Relaxed structures from a DFT study of interstitial Ru in AlP (F-43m)

They can include metastable forms and reference structures, such as a clean host or a free molecule. Learned potentials proposed many of the starting structures, and made any amorphous part.

A periodic cell (Al27P27Ru, charge +2), relaxed in r2SCAN with forces of up to 0.13 eV/Å left:
55
Lattice="-8.2175 0 8.2175 0 8.2175 8.2175 -8.2175 8.2175 0" pbc="T T T"
Al -2.756 5.455 2.738
Al -5.514 8.209 2.707
Al -8.223 10.92 2.714
P -4.121 4.091 4.098
P -6.855 6.831 4.102
P -9.599 9.574 4.108
Al -8.229 8.196 5.445
Al -2.756 2.726 5.465
Al -5.482 5.455 5.463
Al -2.728 8.207 5.492
Al -8.221 13.706 5.499
Al -10.878 5.549 5.56
Al -5.582 10.844 5.564
P -6.854 4.095 6.835
P -4.12 6.83 6.836
P -12.331 9.574 6.838
P -9.599 12.305 6.838
P -9.556 6.865 6.882
P -6.898 9.524 6.88
Al -8.228 5.422 8.209
Al -10.993 8.196 8.209
Al -5.462 8.195 8.209
Al -0.011 8.211 8.208
Al -13.724 10.921 8.214
Al -2.733 10.921 8.205
Al -8.229 10.956 8.208
Al -10.938 13.706 8.215
Al -5.518 13.707 8.205
P -6.9 6.866 9.536
P -9.558 9.524 9.539
P -9.602 4.095 9.584
P -12.336 6.832 9.582
P -15.084 9.572 9.57
P -4.126 9.572 9.58
P -12.321 12.306 9.637
P -6.86 12.303 9.579
P -9.589 15.069 9.57
Al -5.577 5.551 10.86
Al -2.728 8.199 10.928
Al -10.874 10.844 10.854
Al -8.233 13.707 10.92
Al -8.228 8.195 10.974
Al -5.485 10.941 10.953
P -9.601 6.83 12.317
P -12.338 9.634 12.317
P -6.859 9.572 12.311
P -15.018 12.307 12.334
Ru -12.34 12.324 12.315
P -9.657 12.309 12.302
P -12.334 14.994 12.319
Al -5.509 8.198 13.708
Al -8.233 10.921 13.704
P -12.353 12.309 14.999
P -9.593 9.572 15.062
P -15.084 15.069 15.066

A periodic cell (Al27P27Ru, charge +4, net moment 2 μB), relaxed in r2SCAN:
55
Lattice="-8.2175 0 8.2175 0 8.2175 8.2175 -8.2175 8.2175 0" pbc="T T T"
Al -0.101 0.129 0.081
Al -2.684 2.734 0.068
Al -5.489 5.474 0.179
Al -2.658 0.129 2.643
Al -0.067 2.688 2.673
Al -5.47 2.741 2.778
Al -8.189 5.479 2.768
Al -2.757 5.469 2.77
Al -5.482 8.187 2.764
P -4.115 4.109 4.12
P -6.842 6.84 4.12
P -9.577 9.591 4.155
Al -5.49 0.107 5.478
Al -8.189 2.742 5.492
Al -2.77 2.747 5.474
Al -10.786 5.468 5.474
Al -5.479 5.472 5.481
Al -0.169 5.5 5.489
Al -8.194 8.189 5.481
Al -2.771 8.205 5.487
Al -5.471 10.815 5.484
P -6.844 4.111 6.843
P -4.121 6.845 6.841
P -9.572 6.859 6.873
P -12.315 9.569 6.864
P -6.869 9.576 6.862
P -9.606 12.294 6.874
Al -5.49 2.746 8.188
Al -8.196 5.468 8.203
Al -2.767 5.488 8.192
Al -10.945 8.214 8.233
Al -5.473 8.206 8.192
Al -8.225 10.937 8.232
P -9.577 4.147 9.605
P -12.302 6.86 9.609
P -6.87 6.878 9.566
P -15.026 9.589 9.599
P -9.596 9.589 9.585
P -4.143 9.61 9.57
P -12.308 12.295 9.567
P -6.868 12.279 9.621
P -9.586 15.025 9.591
Al -5.474 5.497 10.788
Al -8.239 8.224 10.939
Al -10.949 10.94 10.951
P -9.61 6.879 12.31
P -12.316 9.573 12.303
P -6.869 9.569 12.313
P -9.556 12.284 12.304
P -12.259 14.997 12.302
P -15.035 12.337 12.365
Ru -13.712 13.789 13.678
P -9.616 9.612 15.035
P -12.366 12.325 15.027
P -15.09 14.995 15.142

A periodic cell (Al27P27Ru, charge +4, net moment 4 μB), relaxed in r2SCAN:
55
Lattice="-8.2175 0 8.2175 0 8.2175 8.2175 -8.2175 8.2175 0" pbc="T T T"
Al -0.083 0.107 0.086
Al -2.68 2.686 0.066
Al -5.482 5.491 0.153
Al -2.658 0.107 2.66
Al -0.062 2.687 2.682
Al -5.468 2.757 2.755
Al -8.195 5.482 2.767
Al -2.756 5.461 2.757
Al -5.484 8.19 2.762
P -4.114 4.106 4.116
P -6.839 6.835 4.121
P -9.576 9.585 4.15
Al -5.482 0.171 5.479
Al -8.206 2.755 5.49
Al -2.755 2.757 5.472
Al -10.811 5.491 5.479
Al -5.48 5.465 5.483
Al -0.15 5.493 5.484
Al -8.198 8.188 5.478
Al -2.758 8.19 5.486
Al -5.48 10.795 5.482
P -6.847 4.103 6.848
P -4.118 6.835 6.841
P -9.575 6.865 6.879
P -12.302 9.597 6.875
P -6.87 9.562 6.873
P -9.598 12.302 6.869
Al -5.488 2.756 8.206
Al -8.204 5.463 8.204
Al -2.763 5.482 8.197
Al -10.942 8.228 8.238
Al -5.473 8.189 8.2
Al -8.223 10.944 8.226
P -9.587 4.125 9.589
P -12.3 6.863 9.605
P -6.879 6.866 9.573
P -15.032 9.586 9.602
P -9.59 9.599 9.589
P -4.143 9.585 9.577
P -12.311 12.302 9.58
P -6.867 12.302 9.601
P -9.588 15.019 9.59
Al -5.478 5.495 10.81
Al -8.237 8.229 10.942
Al -10.954 10.943 10.955
P -9.605 6.863 12.299
P -12.307 9.562 12.31
P -6.876 9.601 12.299
P -15.05 12.303 12.348
P -9.579 12.302 12.311
P -12.315 15.063 12.318
Ru -13.697 13.732 13.699
P -9.601 9.587 15.035
P -12.344 12.306 15.051
P -15.078 15.062 15.081

A periodic cell (Al27P27Ru, net moment 2 μB), relaxed in r2SCAN with forces of up to 0.12 eV/Å left:
55
Lattice="-8.2175 0 8.2175 0 8.2175 8.2175 -8.2175 8.2175 0" pbc="T T T"
Al -2.735 5.471 2.742
Al -10.954 8.212 2.741
Al -5.481 8.216 2.739
Al -8.21 10.951 2.746
P -4.108 4.106 4.111
P -6.848 6.843 4.109
P -9.587 9.586 4.115
Al -10.901 5.535 5.54
Al -5.481 5.47 5.481
Al -8.215 8.21 5.465
Al -2.738 8.216 5.483
Al -5.529 10.894 5.537
Al -10.953 10.954 5.483
P -6.848 4.101 6.849
P -4.108 6.841 6.847
P -12.323 9.585 6.847
P -9.561 6.871 6.878
P -6.866 9.56 6.872
P -9.582 12.325 6.852
Al -8.219 0.006 8.22
Al -8.217 5.454 8.22
Al -10.974 8.21 8.223
Al -5.458 8.211 8.218
Al -13.691 10.951 8.223
Al -8.217 10.963 8.221
Al -2.743 10.952 8.217
Al -10.95 13.694 8.224
Al -5.484 13.696 8.216
P -9.587 4.102 9.591
P -12.327 6.842 9.593
P -6.874 6.872 9.56
P -15.065 9.59 9.588
P -9.567 9.559 9.57
P -4.112 9.587 9.594
P -12.326 12.332 9.586
P -6.851 12.325 9.588
P -9.585 15.073 9.584
Al -5.534 5.536 10.9
Al -10.905 10.895 10.903
Al -8.219 8.21 10.977
Al -5.482 10.954 10.959
Al -8.226 13.695 10.954
P -9.587 6.843 12.333
P -12.327 9.582 12.327
P -6.848 9.585 12.327
P -15.062 12.33 12.329
Ru -12.329 12.348 12.326
P -9.591 12.332 12.325
P -12.326 15.071 12.327
Al -8.225 10.953 13.693
Al -16.425 13.694 13.703
Al -13.697 16.428 13.7
P -9.589 9.591 15.066
P -12.328 12.332 15.071
P -15.07 15.074 15.073

A periodic cell (Al27P27Ru, charge -2), relaxed in r2SCAN with forces of up to 0.13 eV/Å left:
55
Lattice="-8.2175 0 8.2175 0 8.2175 8.2175 -8.2175 8.2175 0" pbc="T T T"
Al -0.019 0.002 0.019
Al -10.943 8.219 2.73
Al -8.226 10.939 2.739
P -4.107 4.104 4.108
P -6.848 6.851 4.11
P -9.584 9.58 4.113
Al -5.48 5.472 5.484
Al -8.219 8.217 5.497
Al -10.948 10.946 5.49
P -9.605 6.837 6.84
P -12.333 9.574 6.843
P -6.837 9.607 6.838
P -9.57 12.334 6.843
P -6.855 4.101 6.856
P -4.108 6.853 6.851
Al -8.226 5.484 8.229
Al -10.964 8.206 8.217
Al -5.493 8.221 8.223
Al -13.689 10.942 8.23
Al -2.735 10.942 8.226
Al -8.213 10.954 8.216
Al -10.954 13.68 8.222
P -9.587 4.094 9.589
P -12.338 6.835 9.579
P -6.838 6.839 9.602
P -15.072 9.581 9.593
P -9.585 9.58 9.588
P -4.105 9.581 9.587
P -12.332 12.33 9.605
P -6.843 12.333 9.575
P -9.589 15.053 9.592
Al -10.948 5.483 10.954
Al -13.682 8.221 10.955
Al -8.213 8.206 10.966
Al -10.96 10.949 10.961
Al -5.487 10.944 10.95
Al -13.686 13.695 11.025
Al -8.221 13.679 10.959
P -9.573 6.837 12.343
P -12.341 9.608 12.34
P -6.841 9.575 12.336
P -15.133 12.296 12.254
P -9.608 12.332 12.335
P -12.279 15.15 12.268
Al -10.954 8.222 13.684
Al -8.228 10.945 13.689
Al -13.699 11.044 13.697
Al -16.361 13.696 13.711
Ru -13.707 13.702 13.703
Al -11.032 13.695 13.688
Al -13.698 16.377 13.701
P -9.591 9.584 15.072
P -12.266 12.294 15.134
P -15.122 15.158 15.127
Al -13.709 13.696 16.368

A periodic cell (Al27P27Ru, charge -1, net moment 1 μB), relaxed in r2SCAN with forces of up to 0.17 eV/Å left:
55
Lattice="-8.2175 0 8.2175 0 8.2175 8.2175 -8.2175 8.2175 0" pbc="T T T"
Al -0.027 0.041 0.028
Al -2.72 0.038 2.721
Al -5.468 8.207 2.738
Al -8.217 10.946 2.741
P -4.106 4.102 4.108
P -6.851 6.847 4.111
P -9.579 9.59 4.119
Al -5.478 5.471 5.481
Al -8.223 8.209 5.492
Al -10.951 10.951 5.491
Al -5.484 10.951 5.479
P -12.334 9.571 6.842
P -9.573 12.338 6.842
P -6.852 4.105 6.854
P -9.599 6.836 6.851
P -4.109 6.847 6.853
P -6.856 9.586 6.856
Al -8.229 5.47 8.229
Al -10.958 8.214 8.219
Al -5.491 8.21 8.225
Al -2.746 10.948 8.219
Al -13.688 10.95 8.224
Al -8.216 10.963 8.22
Al -10.954 13.685 8.223
P -9.59 4.084 9.59
P -12.324 6.836 9.58
P -6.853 6.837 9.598
P -15.057 9.589 9.599
P -9.587 9.592 9.592
P -4.118 9.59 9.581
P -12.335 12.334 9.601
P -6.838 12.337 9.578
P -9.589 15.062 9.592
Al -10.948 5.472 10.954
Al -8.216 8.213 10.964
Al -5.489 10.949 10.957
Al -10.959 10.961 10.963
Al -13.695 13.708 10.991
Al -8.221 13.684 10.958
P -9.575 6.836 12.331
P -12.323 9.585 12.324
P -6.839 9.57 12.342
P -15.092 12.274 12.293
P -9.602 12.338 12.34
P -12.275 15.13 12.259
Al -10.954 8.209 13.688
Al -8.222 10.952 13.69
Al -16.391 13.71 13.706
Ru -13.701 13.72 13.707
Al -11 13.715 13.694
Al -13.695 16.389 13.703
P -9.599 9.593 15.061
P -12.306 12.271 15.087
P -15.131 15.138 15.134
Al -13.703 13.715 16.399

A periodic cell (Al27P27Ru, charge +1, net moment 1 μB), relaxed in r2SCAN with forces of up to 0.13 eV/Å left:
55
Lattice="-8.2175 0 8.2175 0 8.2175 8.2175 -8.2175 8.2175 0" pbc="T T T"
Al -2.736 0.025 2.719
Al -2.738 5.447 2.737
Al -5.502 8.16 2.72
P -4.121 4.092 4.099
P -6.883 6.809 4.099
P -9.573 9.595 4.103
Al -5.503 0.025 5.48
Al -2.739 2.735 5.464
Al -5.5 5.447 5.465
Al -10.94 5.574 5.538
Al -8.229 8.197 5.451
Al -2.734 8.159 5.484
Al -5.521 10.819 5.545
P -6.876 4.084 6.83
P -4.13 6.809 6.843
P -12.326 9.596 6.84
P -9.58 12.314 6.835
P -9.57 6.859 6.872
P -6.883 9.53 6.872
Al -5.503 2.715 8.214
Al -8.228 5.435 8.209
Al -10.994 8.198 8.205
Al -5.461 8.197 8.213
Al -0.012 8.21 8.21
Al -8.228 10.947 8.209
Al -2.736 10.935 8.205
Al -10.949 13.687 8.214
Al -5.506 13.69 8.205
P -6.888 6.863 9.545
P -9.573 9.531 9.548
P -9.58 4.084 9.588
P -12.324 6.812 9.575
P -15.064 9.555 9.578
P -4.132 9.597 9.576
P -12.328 12.308 9.605
P -6.877 12.316 9.581
P -9.611 15.079 9.57
Al -5.52 5.572 10.878
Al -10.935 10.82 10.875
Al -16.395 10.934 10.943
Al -8.277 13.693 10.926
Al -8.228 8.197 10.969
Al -5.502 10.953 10.952
P -9.572 6.808 12.32
P -12.336 9.525 12.32
P -6.883 9.596 12.315
P -14.979 12.306 12.339
Ru -12.34 12.326 12.315
P -9.696 12.311 12.298
P -12.339 15.101 12.315
Al -8.279 10.935 13.692
Al -16.395 13.692 13.71
P -12.348 12.309 15.03
P -9.611 9.557 15.058
P -15.064 15.081 15.066

A periodic cell (Al27P27Ru, charge +3, net moment 1 μB), relaxed in r2SCAN with forces of up to 0.15 eV/Å left:
55
Lattice="-8.2175 0 8.2175 0 8.2175 8.2175 -8.2175 8.2175 0" pbc="T T T"
Al -0.08 0.109 0.079
Al -5.486 5.451 0.151
Al -2.677 0.133 2.637
Al -0.053 2.712 2.668
Al -5.474 2.746 2.765
Al -8.21 5.472 2.778
Al -2.753 5.464 2.754
Al -5.481 8.192 2.77
P -4.118 4.114 4.115
P -6.85 6.841 4.12
P -9.569 9.602 4.139
Al -5.486 0.098 5.48
Al -8.185 2.734 5.487
Al -2.764 2.747 5.466
Al -10.817 5.47 5.49
Al -5.482 5.475 5.483
Al -0.138 5.48 5.485
Al -8.205 8.193 5.485
Al -2.753 8.194 5.483
Al -5.479 10.816 5.506
P -6.84 4.106 6.848
P -4.116 6.844 6.845
P -9.568 6.853 6.88
P -12.308 9.569 6.857
P -6.876 9.56 6.879
P -9.609 12.293 6.867
Al -10.924 2.742 8.224
Al -5.475 2.743 8.191
Al -8.187 5.471 8.213
Al -2.763 5.478 8.196
Al -10.953 8.203 8.237
Al -5.478 8.196 8.206
Al -8.227 10.94 8.237
P -4.141 9.627 9.547
P -9.59 4.133 9.575
P -12.32 6.852 9.612
P -6.853 6.862 9.595
P -15.025 9.596 9.602
P -9.604 9.588 9.589
P -12.31 12.298 9.575
P -6.879 12.295 9.63
P -9.592 15.031 9.591
Al -5.463 5.481 10.843
Al -8.237 8.221 10.944
Al -10.957 10.94 10.967
P -9.599 6.856 12.31
P -12.316 9.565 12.324
P -6.854 9.566 12.311
P -9.566 12.284 12.329
P -12.187 15.031 12.289
P -15.023 12.288 12.384
Ru -13.746 13.891 13.593
P -9.598 9.597 15.037
P -12.408 12.358 15.031
P -15.102 15.012 15.146

A periodic cell (Al27P27Ru, charge +3, net moment 3 μB), relaxed in r2SCAN with forces of up to 0.10 eV/Å left:
55
Lattice="-8.2175 0 8.2175 0 8.2175 8.2175 -8.2175 8.2175 0" pbc="T T T"
Al -0.078 0.126 0.066
Al -5.5 5.469 0.145
Al -2.676 0.127 2.666
Al -0.037 2.706 2.707
Al -5.474 2.733 2.771
Al -8.196 5.477 2.761
Al -2.753 5.466 2.765
Al -5.484 8.189 2.754
P -4.116 4.101 4.119
P -6.843 6.84 4.119
P -9.577 9.597 4.149
Al -5.496 0.068 5.475
Al -8.197 2.734 5.489
Al -2.765 2.744 5.481
Al -10.817 5.461 5.466
Al -5.48 5.468 5.48
Al -0.138 5.515 5.505
Al -8.205 8.191 5.479
Al -2.765 8.213 5.489
Al -5.466 10.84 5.489
P -6.844 4.101 6.843
P -4.121 6.846 6.84
P -9.575 6.848 6.866
P -12.327 9.559 6.852
P -6.869 9.575 6.855
P -9.604 12.298 6.87
Al -5.482 2.743 8.194
Al -8.199 5.463 8.207
Al -2.76 5.489 8.197
Al -10.955 8.203 8.224
Al -5.472 8.213 8.195
Al -8.225 10.935 8.23
Al -10.914 2.756 8.273
P -9.568 4.137 9.615
P -12.311 6.847 9.604
P -6.864 6.872 9.564
P -15.032 9.597 9.603
P -9.598 9.575 9.579
P -4.134 9.616 9.565
P -12.307 12.297 9.569
P -6.867 12.278 9.621
P -9.588 15.035 9.592
Al -5.457 5.509 10.814
Al -8.236 8.215 10.942
Al -10.95 10.934 10.95
P -9.612 6.873 12.317
P -12.323 9.572 12.304
P -6.865 9.559 12.318
P -15.046 12.344 12.348
P -9.558 12.28 12.304
P -12.226 15.019 12.276
Ru -13.716 13.821 13.671
P -9.619 9.616 15.048
P -12.355 12.307 15.041
P -15.117 15.021 15.177

A periodic cell (Al27P27Ru, charge -1, net moment 1 μB), relaxed in r2SCAN with forces of up to 0.18 eV/Å left:
55
Lattice="-8.2175 0 8.2175 0 8.2175 8.2175 -8.2175 8.2175 0" pbc="T T T"
Al -2.752 2.74 0.026
Al -5.492 2.747 2.745
Al -0.028 2.746 2.752
Al -2.756 5.485 2.755
Al -5.507 8.219 2.757
P -4.148 4.136 4.125
P -6.886 6.856 4.116
P -9.62 9.597 4.121
Al -8.226 2.758 5.478
Al -2.775 2.756 5.484
Al -10.966 5.479 5.501
Al -5.499 5.532 5.515
Al -0.034 5.482 5.485
Al -8.242 8.223 5.496
Al -5.506 10.951 5.501
P -4.033 6.931 6.743
P -6.88 4.046 6.855
P -9.606 6.857 6.868
P -12.341 9.588 6.852
P -6.87 9.584 6.875
P -9.636 12.349 6.86
Ru -5.556 5.623 8.141
Al -8.199 5.522 8.233
Al -2.832 5.509 8.211
Al -10.977 8.222 8.228
Al -5.5 8.163 8.204
Al -0.034 8.222 8.229
Al -13.715 10.938 8.234
Al -8.252 10.971 8.212
Al -5.505 13.703 8.227
P -9.596 4.131 9.593
P -12.352 6.856 9.599
P -15.099 9.585 9.609
P -9.619 9.612 9.589
P -4.149 9.577 9.581
P -12.36 12.303 9.632
P -6.878 12.336 9.594
P -9.632 15.068 9.585
P -6.916 6.888 9.721
Al -5.503 5.49 10.983
Al -2.77 8.221 10.96
Al -8.249 8.277 10.974
Al -10.98 10.971 10.964
Al -8.254 13.709 10.959
P -9.6 6.87 12.323
P -12.354 9.614 12.32
P -6.86 9.61 12.342
P -15.088 12.324 12.348
P -9.608 12.333 12.334
P -12.332 15.066 12.348
Al -5.497 8.22 13.701
Al -10.939 8.288 13.666
P -9.589 9.621 15.072
P -12.346 12.327 15.086
P -15.094 15.076 15.072

A periodic cell (Al64P64Ru, charge +2), relaxed in r2SCAN:
129
Lattice="-10.9567 0 10.9567 0 10.9567 10.9567 -10.9567 10.9567 0" pbc="T T T"
Al -0.015 0.019 0.016
Al -2.723 2.728 0.017
Al -2.724 0.02 2.725
Al -5.47 2.747 2.744
Al -0.016 2.727 2.723
Al -8.211 5.486 2.745
Al -2.743 5.472 2.745
Al -10.954 8.23 2.742
Al -5.482 8.216 2.744
Al -8.228 10.957 2.743
P -4.116 4.119 4.118
P -6.847 6.854 4.111
P -9.581 9.584 4.115
P -12.327 12.331 4.114
Al -8.212 2.746 5.484
Al -2.741 2.747 5.472
Al -10.952 5.486 5.484
Al -5.484 5.488 5.485
Al -8.213 8.216 5.485
Al -2.742 8.216 5.483
Al -10.952 10.957 5.468
Al -5.483 10.956 5.484
P -6.848 4.113 6.849
P -9.588 6.853 6.849
P -4.108 6.853 6.849
P -12.332 9.583 6.846
P -6.847 9.591 6.849
P -15.073 12.323 6.848
P -9.577 12.337 6.845
P -12.318 15.08 6.848
Al -10.953 2.746 8.226
Al -5.483 2.746 8.213
Al -8.212 5.488 8.213
Al -2.744 5.486 8.213
Al -10.953 8.216 8.214
Al -5.483 8.216 8.214
Al -13.672 10.981 8.205
Al -8.212 10.957 8.213
Al -2.741 10.957 8.229
Al -10.977 13.676 8.203
Al -16.335 8.32 8.319
Al -8.319 16.336 8.321
P -9.579 4.118 9.58
P -12.333 6.848 9.579
P -6.848 6.853 9.589
P -15.009 9.643 9.643
P -9.58 9.585 9.581
P -4.113 9.584 9.582
P -17.805 12.323 9.579
P -12.325 12.331 9.596
P -6.844 12.337 9.578
P -9.641 15.01 9.644
P -15.072 15.075 9.581
P -12.318 17.809 9.578
Al -10.947 10.95 10.949
Al -13.704 13.707 10.949
Al -8.225 2.746 10.955
Al -10.951 5.472 10.953
Al -5.482 5.486 10.953
Al -13.673 8.202 10.98
Al -8.213 8.217 10.954
Al -2.74 8.229 10.955
Al -16.448 10.981 10.98
Al -5.466 10.957 10.953
Al -8.2 13.676 10.98
Al -10.977 16.45 10.979
P -12.326 4.119 12.327
P -15.074 6.848 12.321
P -9.578 6.848 12.334
P -17.807 9.583 12.321
P -12.326 9.597 12.328
P -6.844 9.583 12.333
P -20.54 12.331 12.326
P -15.058 12.33 12.328
P -9.594 12.33 12.326
P -4.113 12.332 12.328
P -17.806 15.08 12.335
P -12.326 15.06 12.327
P -6.846 15.08 12.32
P -15.075 17.81 12.335
P -9.577 17.809 12.32
P -12.326 20.546 12.328
Al -10.978 8.202 13.674
Al -13.704 10.95 13.706
Al -8.202 10.982 13.674
Al -16.451 13.676 13.675
Al -10.947 13.707 13.706
Al -19.194 16.42 13.712
Al -13.673 16.451 13.675
Al -16.413 19.201 13.71
P -9.641 9.643 15.011
P -15.009 15.01 15.011
P -20.559 15.057 15.05
P -12.319 6.848 15.075
P -15.072 9.585 15.073
P -17.809 12.338 15.076
P -12.326 12.33 15.059
P -6.846 12.324 15.074
P -9.58 15.076 15.073
P -17.797 17.807 15.139
P -12.334 17.81 15.076
P -15.053 20.565 15.054
Al -8.317 8.32 16.337
Al -16.332 16.335 16.333
Al -19.196 13.716 16.414
Al -21.898 16.419 16.416
Al -13.71 19.201 16.414
Al -16.415 21.905 16.416
Al -10.978 10.981 16.45
Al -13.674 13.676 16.453
P -12.32 9.582 17.808
P -15.075 12.337 17.81
P -9.578 12.323 17.806
P -17.805 15.143 17.805
P -12.334 15.079 17.808
P -20.471 17.807 17.812
Ru -17.806 17.813 17.804
P -15.139 17.808 17.799
P -17.803 20.475 17.806
Al -16.413 13.715 19.197
Al -13.711 16.42 19.195
Al -21.899 19.201 19.197
Al -19.193 21.904 19.194
P -12.325 12.331 20.541
P -17.811 17.807 20.472
P -15.05 15.057 20.56
P -20.555 20.565 20.557
Al -16.415 16.42 21.9
Al -19.196 19.201 21.901

A periodic cell (Al64P64Ru, net moment 2 μB), relaxed in r2SCAN:
129
Lattice="-10.9567 0 10.9567 0 10.9567 10.9567 -10.9567 10.9567 0" pbc="T T T"
Al -2.739 0.004 2.738
Al -5.479 2.741 2.739
Al -8.219 5.479 2.738
Al -2.74 5.478 2.741
Al -10.958 8.218 2.739
Al -5.48 8.218 2.739
Al -8.218 10.956 2.74
P -4.108 4.109 4.109
P -6.848 6.848 4.109
P -9.589 9.589 4.107
P -12.325 12.329 4.109
Al -8.218 2.738 5.478
Al -2.738 2.741 5.479
Al -5.478 5.477 5.479
Al -8.218 8.218 5.477
Al -2.737 8.217 5.48
Al -10.957 10.956 5.479
Al -5.478 10.957 5.478
P -6.848 4.109 6.848
P -9.588 6.849 6.847
P -4.108 6.848 6.848
P -12.329 9.588 6.845
P -6.848 9.588 6.848
P -15.066 12.327 6.845
P -9.587 12.328 6.847
P -12.323 15.07 6.846
Al -10.958 2.741 8.217
Al -8.218 5.478 8.217
Al -10.959 8.218 8.216
Al -5.477 8.218 8.218
Al -13.687 10.966 8.21
Al -8.218 10.957 8.218
Al -2.739 10.956 8.218
Al -16.434 13.695 8.218
Al -10.966 13.686 8.211
Al -13.693 16.435 8.218
Al -16.372 8.281 8.282
Al -8.277 16.373 8.278
P -9.588 4.109 9.587
P -12.326 6.847 9.585
P -6.847 6.849 9.587
P -15.031 9.62 9.622
P -9.589 9.588 9.588
P -4.108 9.589 9.589
P -17.806 12.328 9.586
P -12.326 12.326 9.586
P -6.848 12.328 9.586
P -9.616 15.033 9.617
P -15.063 15.066 9.588
P -12.323 17.807 9.587
Al -10.956 0.003 10.956
Al -13.698 2.742 10.955
Al -8.217 2.741 10.957
Al -10.957 5.478 10.955
Al -13.686 8.207 10.966
Al -8.217 8.218 10.957
Al -2.738 8.218 10.957
Al -16.441 10.965 10.965
Al -10.958 10.955 10.958
Al -5.479 10.957 10.955
Al -13.696 13.695 10.957
Al -8.21 13.686 10.967
Al -16.434 16.435 10.958
Al -10.963 16.439 10.964
P -12.327 4.111 12.326
P -15.067 6.848 12.328
P -9.586 6.847 12.324
P -17.806 9.588 12.325
P -12.327 9.584 12.327
P -6.846 9.588 12.326
P -20.544 12.33 12.327
P -15.066 12.326 12.326
P -9.586 12.326 12.327
P -4.11 12.33 12.324
P -17.807 15.069 12.328
P -12.325 15.068 12.326
P -6.846 15.07 12.325
P -15.065 17.808 12.328
P -9.587 17.808 12.324
P -12.326 20.549 12.326
Al -10.957 2.742 13.696
Al -10.965 8.207 13.686
Al -13.696 10.955 13.696
Al -8.209 10.966 13.687
Al -16.441 13.686 13.686
Al -10.957 13.695 13.696
Al -19.174 16.438 13.703
Al -13.688 16.439 13.687
Al -16.435 19.175 13.703
P -9.622 9.621 15.029
P -15.036 15.034 15.035
P -12.327 6.848 15.067
P -15.064 9.588 15.066
P -17.806 12.329 15.066
P -12.327 12.326 15.066
P -6.845 12.328 15.066
P -20.543 15.067 15.065
P -9.589 15.066 15.064
P -17.805 17.808 15.066
P -12.33 17.807 15.066
P -15.065 20.549 15.063
Al -8.28 8.282 16.369
Al -10.965 10.966 16.441
Al -19.174 13.702 16.435
Al -13.687 13.686 16.441
Al -21.904 16.438 16.435
Al -16.376 16.373 16.375
Al -10.959 16.435 16.435
Al -13.706 19.175 16.434
Al -16.437 21.906 16.436
P -12.324 9.588 17.806
P -15.066 12.328 17.806
P -9.587 12.328 17.807
P -17.805 15.067 17.804
P -12.33 15.07 17.806
P -20.54 17.809 17.804
Ru -17.807 17.821 17.803
P -15.07 17.808 17.804
P -17.806 20.544 17.805
Al -16.435 13.701 19.173
Al -13.705 16.438 19.173
Al -21.905 19.174 19.174
Al -19.173 21.908 19.173
P -12.328 12.329 20.544
P -15.068 15.068 20.543
P -17.805 17.808 20.542
P -20.544 20.548 20.544
Al -16.436 16.439 21.907
Al -19.175 19.175 21.906
